BeCd2Se2Te (P3m1)

BeCd2Se2Te was built from MgCd2Se2Te (P3m1; itself made from CdSe by substitution) by replacing Mg by Be.

Method
We optimised the atoms and lattice with plane-wave PBE in VASP, keeping the symmetry. We then ran GLLB-SC (GPAW) on the result. For comparison we relaxed it with the machine-learned potential PET-OMAD-S and PBEsol (GPAW).

Computing times, on virtual CPUs of a shared server
Method | k-points | One run
PBE (VASP) | 7×7×3 | not given
PBEsol (GPAW) | 7×7×3 | 31 s on 2 CPUs
GLLB-SC (GPAW) | 7×7×3 | 28 s on 2 CPUs
PET-OMAD-S | n/a | under 1 s on 1 CPU
One run is the wall time to compute the 6-atom cell from scratch, at fixed geometry with those k-points, plus any analysis of its bands, orbitals and charges, which differs between methods.

Spin-orbit coupling is left out of the properties listed below, though the crystal holds Te.

Structure
The crystal is trigonal (P3m1). Its primitive cell in POSCAR format:
BeCd2Se2Te
1.0
4.2477 0 0
-2.1239 3.6786 0
0 0 10.5067
Be Se Cd Te
1 2 2 1
Direct
0 0 0.986
0.3333 0.6667 0.4259
0 0 0.7752
0.6667 0.3333 0.3272
0.3333 0.6667 0.6784
0.6667 0.3333 0.0573

Be has 1 Se at 2.22 and 3 Te at 2.56 Å.

Properties
Band gap (eV): PBE gives 0.92, GLLB-SC gives 1.76, PBEsol gives 0.95
Formation energy (eV/atom): PBE gives −0.528, PET-OMAD-S gives −0.496, PBEsol gives −0.496
Volume per atom (Å³): PBE gives 27.36, PET-OMAD-S gives 26.04, PBEsol gives 25.95
Bulk modulus (GPa): PBE gives 48, PET-OMAD-S gives 53
Harmonic-mean electron mass (m_e): PBE gives 0.100, GLLB-SC gives 0.132, PBEsol gives 0.100
Harmonic-mean hole mass (m_e): PBE gives 0.23, GLLB-SC gives 0.30, PBEsol gives 0.23
Shear modulus (GPa): PBE gives 19, PET-OMAD-S gives 20

In PBE the gap is direct; the valence edge is mainly Se p and Te p; the conduction edge is mainly Cd s and Se s.

Stability
At 0 K, PBE finds no imaginary vibration at the zone centre.